Relaxed structures: LaAuInGa2

In LaAuInGa2, every Au atom was replaced by Zn or Ag. Each began in the structure of LaAuInGa2, and the atoms and the lattice relaxed within its symmetry.

LaAuInGa2 (Imm2), relaxed in PBEsol+D3 (GPAW):
{"group": "Imm2", "cell": {"a": 4.3, "b": 4.443, "c": 11.048}, "sites": [["Au", "2a", 0, 0, 0.6294], ["Ga", "2a", 0, 0, 0.4069], ["Ga", "2b", 0, 0.5, 0.2637], ["In", "2b", 0, 0.5, 0.7615], ["La", "2a", 0, 0, 0.9971]]}

LaAuInGa2 (Imm2), relaxed in r2SCAN+SOC (our DFT code):
{"group": "Imm2", "cell": {"a": 4.382, "b": 4.496, "c": 11.2}, "sites": [["Au", "2a", 0, 0, 0.6293], ["Ga", "2a", 0, 0, 0.408], ["Ga", "2b", 0, 0.5, 0.261], ["In", "2b", 0, 0.5, 0.7613], ["La", "2a", 0, 0, 0.9989]]}

LaAuInGa2 (Imm2), relaxed in MS0 (VASP):
{"group": "Imm2", "cell": {"a": 4.372, "b": 4.492, "c": 11.094}, "sites": [["Au", "2a", 0, 0, 0.6303], ["Ga", "2a", 0, 0, 0.4087], ["Ga", "2b", 0, 0.5, 0.259], ["In", "2b", 0, 0.5, 0.7617], ["La", "2a", 0, 0, 0.9989]]}

LaAuInGa2 (Imm2), relaxed in HSE06 (our DFT code):
{"group": "Imm2", "cell": {"a": 4.363, "b": 4.48, "c": 11.355}, "sites": [["Au", "2a", 0, 0, 0.6277], ["Ga", "2a", 0, 0, 0.4087], ["Ga", "2b", 0, 0.5, 0.2622], ["In", "2b", 0, 0.5, 0.7609], ["La", "2a", 0, 0, 0.9991]]}

LaAuInGa2 (Imm2), relaxed in BLYP (SIESTA):
{"group": "Imm2", "cell": {"a": 4.518, "b": 4.694, "c": 11.565}, "sites": [["Au", "2a", 0, 0, 0.6267], ["Ga", "2a", 0, 0, 0.4061], ["Ga", "2b", 0, 0.5, 0.2645], ["In", "2b", 0, 0.5, 0.7599], ["La", "2a", 0, 0, 0.0015]]}

LaZnInGa2 (Imm2), relaxed in PBEsol (our DFT code):
{"group": "Imm2", "cell": {"a": 4.372, "b": 4.421, "c": 10.807}, "sites": [["Ga", "2a", 0, 0, 0.4052], ["Ga", "2b", 0, 0.5, 0.2598], ["In", "2b", 0, 0.5, 0.7583], ["La", "2a", 0, 0, 0.0087], ["Zn", "2a", 0, 0, 0.6266]]}

LaZnInGa2 (Imm2), relaxed in PBEsol+D3 (GPAW):
{"group": "Imm2", "cell": {"a": 4.324, "b": 4.366, "c": 10.758}, "sites": [["Ga", "2a", 0, 0, 0.405], ["Ga", "2b", 0, 0.5, 0.2595], ["In", "2b", 0, 0.5, 0.7588], ["La", "2a", 0, 0, 0.0091], ["Zn", "2a", 0, 0, 0.6261]]}

LaZnInGa2 (Imm2), relaxed in r2SCAN+SOC (our DFT code):
{"group": "Imm2", "cell": {"a": 4.418, "b": 4.468, "c": 10.881}, "sites": [["Ga", "2a", 0, 0, 0.4047], ["Ga", "2b", 0, 0.5, 0.2599], ["In", "2b", 0, 0.5, 0.7584], ["La", "2a", 0, 0, 0.0086], ["Zn", "2a", 0, 0, 0.627]]}

LaZnInGa2 (Imm2), relaxed in HSE06 (our DFT code):
{"group": "Imm2", "cell": {"a": 4.405, "b": 4.471, "c": 11.015}, "sites": [["Ga", "2a", 0, 0, 0.4045], ["Ga", "2b", 0, 0.5, 0.2612], ["In", "2b", 0, 0.5, 0.7582], ["La", "2a", 0, 0, 0.0087], ["Zn", "2a", 0, 0, 0.6259]]}

LaZnInGa2 (Imm2), relaxed in BLYP (SIESTA):
{"group": "Imm2", "cell": {"a": 4.534, "b": 4.726, "c": 11.098}, "sites": [["Ga", "2a", 0, 0, 0.4058], ["Ga", "2b", 0, 0.5, 0.2629], ["In", "2b", 0, 0.5, 0.7555], ["La", "2a", 0, 0, 0.0044], ["Zn", "2a", 0, 0, 0.63]]}

LaAgInGa2 (Imm2), relaxed in PBEsol+D3 (GPAW):
{"group": "Imm2", "cell": {"a": 4.286, "b": 4.414, "c": 11.141}, "sites": [["Ag", "2a", 0, 0, 0.6296], ["Ga", "2a", 0, 0, 0.4086], ["Ga", "2b", 0, 0.5, 0.2643], ["In", "2b", 0, 0.5, 0.7605], ["La", "2a", 0, 0, 0.9955]]}

LaAgInGa2 (Imm2), relaxed in r2SCAN+SOC (our DFT code):
{"group": "Imm2", "cell": {"a": 4.361, "b": 4.431, "c": 11.495}, "sites": [["Ag", "2a", 0, 0, 0.6267], ["Ga", "2a", 0, 0, 0.4079], ["Ga", "2b", 0, 0.5, 0.2641], ["In", "2b", 0, 0.5, 0.7611], ["La", "2a", 0, 0, 0.9987]]}

LaAgInGa2 (Imm2), relaxed in MS0 (VASP):
{"group": "Imm2", "cell": {"a": 4.371, "b": 4.461, "c": 11.251}, "sites": [["Ag", "2a", 0, 0, 0.6293], ["Ga", "2a", 0, 0, 0.4085], ["Ga", "2b", 0, 0.5, 0.2616], ["In", "2b", 0, 0.5, 0.7612], ["La", "2a", 0, 0, 0.998]]}

LaAgInGa2 (Imm2), relaxed in HSE06 (our DFT code):
{"group": "Imm2", "cell": {"a": 4.357, "b": 4.423, "c": 11.597}, "sites": [["Ag", "2a", 0, 0, 0.6256], ["Ga", "2a", 0, 0, 0.4082], ["Ga", "2b", 0, 0.5, 0.2645], ["In", "2b", 0, 0.5, 0.7612], ["La", "2a", 0, 0, 0.9992]]}

LaAgInGa2 (Imm2), relaxed in BLYP (SIESTA):
{"group": "Imm2", "cell": {"a": 4.505, "b": 4.643, "c": 11.804}, "sites": [["Ag", "2a", 0, 0, 0.626], ["Ga", "2a", 0, 0, 0.4079], ["Ga", "2b", 0, 0.5, 0.2657], ["In", "2b", 0, 0.5, 0.7596], ["La", "2a", 0, 0, 0.9995]]}

LaZnInGa2 (Imm2), held on the lattice of LaAuInGa2, relaxed in r2SCAN (our DFT code):
{"group": "Imm2", "cell": {"a": 4.389, "b": 4.501, "c": 11.211}, "sites": [["Ga", "2a", 0, 0, 0.4061], ["Ga", "2b", 0, 0.5, 0.2611], ["In", "2b", 0, 0.5, 0.7576], ["La", "2a", 0, 0, 0.0075], ["Zn", "2a", 0, 0, 0.6263]]}

LaZnInGa2 (Imm2), held on the lattice of LaAuInGa2, relaxed in PBEsol (our DFT code):
{"group": "Imm2", "cell": {"a": 4.343, "b": 4.469, "c": 11.125}, "sites": [["Ga", "2a", 0, 0, 0.4067], ["Ga", "2b", 0, 0.5, 0.2615], ["In", "2b", 0, 0.5, 0.7571], ["La", "2a", 0, 0, 0.0074], ["Zn", "2a", 0, 0, 0.6259]]}

LaZnInGa2 (Imm2), held on the lattice of LaAuInGa2, relaxed in PBEsol+D3 (GPAW):
{"group": "Imm2", "cell": {"a": 4.3, "b": 4.443, "c": 11.046}, "sites": [["Ga", "2a", 0, 0, 0.4063], ["Ga", "2b", 0, 0.5, 0.2617], ["In", "2b", 0, 0.5, 0.7571], ["La", "2a", 0, 0, 0.0075], ["Zn", "2a", 0, 0, 0.626]]}

LaZnInGa2 (Imm2), held on the lattice of LaAuInGa2, relaxed in r2SCAN+SOC (our DFT code):
{"group": "Imm2", "cell": {"a": 4.382, "b": 4.496, "c": 11.199}, "sites": [["Ga", "2a", 0, 0, 0.4062], ["Ga", "2b", 0, 0.5, 0.2612], ["In", "2b", 0, 0.5, 0.7575], ["La", "2a", 0, 0, 0.0074], ["Zn", "2a", 0, 0, 0.6263]]}

LaZnInGa2 (Imm2), held on the lattice of LaAuInGa2, relaxed in HSE06 (our DFT code):
{"group": "Imm2", "cell": {"a": 4.363, "b": 4.479, "c": 11.355}, "sites": [["Ga", "2a", 0, 0, 0.4064], ["Ga", "2b", 0, 0.5, 0.2622], ["In", "2b", 0, 0.5, 0.7578], ["La", "2a", 0, 0, 0.0075], ["Zn", "2a", 0, 0, 0.6247]]}

LaZnInGa2 (Imm2), held on the lattice of LaAuInGa2, relaxed in BLYP (SIESTA):
{"group": "Imm2", "cell": {"a": 4.515, "b": 4.703, "c": 11.55}, "sites": [["Ga", "2a", 0, 0, 0.4081], ["Ga", "2b", 0, 0.5, 0.2633], ["In", "2b", 0, 0.5, 0.7557], ["La", "2a", 0, 0, 0.0033], ["Zn", "2a", 0, 0, 0.6282]]}
